Relaxed structures: Nb4CN3

Hydrostatic pressure was applied to Nb4CN3. The atoms and the lattice relaxed at each pressure.

Nb4CN3 (Pmm2), relaxed in PBE (VASP):
{"group": "Pmm2", "cell": {"a": 2.986, "b": 5.739, "c": 5.162}, "sites": [["C", "1c", 0.5, 0, 0.834], ["N", "1a", 0, 0, 0.3332], ["N", "1b", 0, 0.5, 0.337], ["N", "1d", 0.5, 0.5, 0.8296], ["Nb", "2g", 0, 0.2486, 0.9993], ["Nb", "2h", 0.5, 0.2494, 0.5005]]}

Nb4CN3 (Pmm2), at 3 GPa, relaxed in PBE (VASP):
{"group": "Pmm2", "cell": {"a": 2.976, "b": 5.723, "c": 5.144}, "sites": [["C", "1c", 0.5, 0, 0.834], ["N", "1a", 0, 0, 0.3332], ["N", "1b", 0, 0.5, 0.3369], ["N", "1d", 0.5, 0.5, 0.8297], ["Nb", "2g", 0, 0.2487, 0.9994], ["Nb", "2h", 0.5, 0.2494, 0.5004]]}

Nb4CN3 (Pmm2), at 6 GPa, relaxed in PBE (VASP):
{"group": "Pmm2", "cell": {"a": 2.966, "b": 5.708, "c": 5.127}, "sites": [["C", "1c", 0.5, 0, 0.834], ["N", "1a", 0, 0, 0.3332], ["N", "1b", 0, 0.5, 0.3369], ["N", "1d", 0.5, 0.5, 0.8297], ["Nb", "2g", 0, 0.2488, 0.9994], ["Nb", "2h", 0.5, 0.2494, 0.5004]]}

Nb4CN3 (Pmm2), at 9 GPa, relaxed in PBE (VASP):
{"group": "Pmm2", "cell": {"a": 2.956, "b": 5.694, "c": 5.11}, "sites": [["C", "1c", 0.5, 0, 0.834], ["N", "1a", 0, 0, 0.3332], ["N", "1b", 0, 0.5, 0.3368], ["N", "1d", 0.5, 0.5, 0.8298], ["Nb", "2g", 0, 0.2488, 0.9995], ["Nb", "2h", 0.5, 0.2494, 0.5003]]}

Nb4CN3 (Pmm2), at 12 GPa, relaxed in PBE (VASP):
{"group": "Pmm2", "cell": {"a": 2.947, "b": 5.68, "c": 5.094}, "sites": [["C", "1c", 0.5, 0, 0.8339], ["N", "1a", 0, 0, 0.3332], ["N", "1b", 0, 0.5, 0.3368], ["N", "1d", 0.5, 0.5, 0.8298], ["Nb", "2g", 0, 0.2489, 0.9995], ["Nb", "2h", 0.5, 0.2494, 0.5003]]}
